Relaxed structures: CoNbSe4

Biaxial strain was applied to CoNbSe4 in the (0001) plane. Positive strain is tensile. The atoms and the rest of the lattice relaxed, so that the only stress is the imposed one.

CoNbSe4 (P-6m2), -0.5% biaxial strain in the (0001) plane, relaxed in rev-vdW-DF2 (VASP):
{"group": "P-6m2", "cell": {"a": 3.415, "c": 11.581}, "sites": [["Co", "1a", 0, 0, 0], ["Nb", "1b", 0, 0, 0.5], ["Se", "2h", "1/3", "2/3", 0.1162], ["Se", "2i", "2/3", "1/3", 0.354]]}

CoNbSe4 (P-6m2), -1% biaxial strain in the (0001) plane, relaxed in rev-vdW-DF2 (VASP):
{"group": "P-6m2", "cell": {"a": 3.398, "c": 11.624}, "sites": [["Co", "1a", 0, 0, 0], ["Nb", "1b", 0, 0, 0.5], ["Se", "2h", "1/3", "2/3", 0.1164], ["Se", "2i", "2/3", "1/3", 0.354]]}

CoNbSe4 (P-6m2), -1.5% biaxial strain in the (0001) plane, relaxed in rev-vdW-DF2 (VASP):
{"group": "P-6m2", "cell": {"a": 3.381, "c": 11.666}, "sites": [["Co", "1a", 0, 0, 0], ["Nb", "1b", 0, 0, 0.5], ["Se", "2h", "1/3", "2/3", 0.1166], ["Se", "2i", "2/3", "1/3", 0.354]]}

CoNbSe4 (P-6m2), -1.5% biaxial strain in the (0001) plane, other dimensions held, relaxed in rev-vdW-DF2 (VASP):
{"group": "P-6m2", "cell": {"a": 3.381, "c": 11.539}, "sites": [["Co", "1a", 0, 0, 0], ["Nb", "1b", 0, 0, 0.5], ["Se", "2h", "1/3", "2/3", 0.1176], ["Se", "2i", "2/3", "1/3", 0.3526]]}
